Relaxed structures: Zn2PN3

The amount of Hg in Zn2PN3 was varied, by putting it in place of one Zn atom in cells of 48 and 12 atoms. In each cell the atoms and the lattice relaxed.

Hg substituting for Zn in Zn2PN3 (Cmc21), 25% Hg, relaxed in HSE06:
12
Lattice="0.0076 -0.0293 -5.0048 -4.7738 -2.8026 -0.0089 -4.7678 2.7923 0.0231" pbc="T T T"
Zn -6.29 -1.939 -4.989
Hg -7.9 0.781 -4.976
N -4.791 0.624 -3.366
N -6.147 -1.694 -3.003
N -3.428 -1.686 -2.794
P -4.821 -0.878 -2.55
Zn -1.568 -0.851 -2.502
Zn -3.203 1.856 -2.497
N -4.953 -0.598 -0.875
N -3.349 1.483 -0.524
N -5.994 1.81 -0.496
P -4.762 0.862 -0.078

Hg substituting for Zn in Zn2PN3 (Cmc21), 25% Hg, relaxed in PBEsol:
12
Lattice="0.0086 -0.0341 -5.0199 -4.7445 -2.7909 -0.0107 -4.7375 2.7789 0.027" pbc="T T T"
Zn -6.244 -1.938 -4.993
Hg -7.854 0.764 -4.973
N -4.761 0.637 -3.367
N -6.123 -1.698 -3.023
N -3.388 -1.689 -2.796
P -4.792 -0.879 -2.555
Zn -1.554 -0.849 -2.509
Zn -3.186 1.845 -2.504
N -4.932 -0.608 -0.872
N -3.31 1.472 -0.542
N -5.966 1.815 -0.511
P -4.732 0.862 -0.078

Hg substituting for Zn in Zn2PN3 (Cmc21), 25% Hg, relaxed in r2SCAN:
12
Lattice="0.0085 -0.0342 -5.0129 -4.7669 -2.803 -0.0108 -4.7602 2.7916 0.0267" pbc="T T T"
Zn -6.274 -1.946 -4.992
Hg -7.879 0.761 -4.972
N -4.785 0.63 -3.368
N -6.144 -1.698 -3.015
N -3.418 -1.689 -2.782
P -4.819 -0.879 -2.55
Zn -1.568 -0.847 -2.506
Zn -3.199 1.854 -2.502
N -4.965 -0.599 -0.876
N -3.333 1.463 -0.537
N -5.976 1.824 -0.505
P -4.754 0.862 -0.08
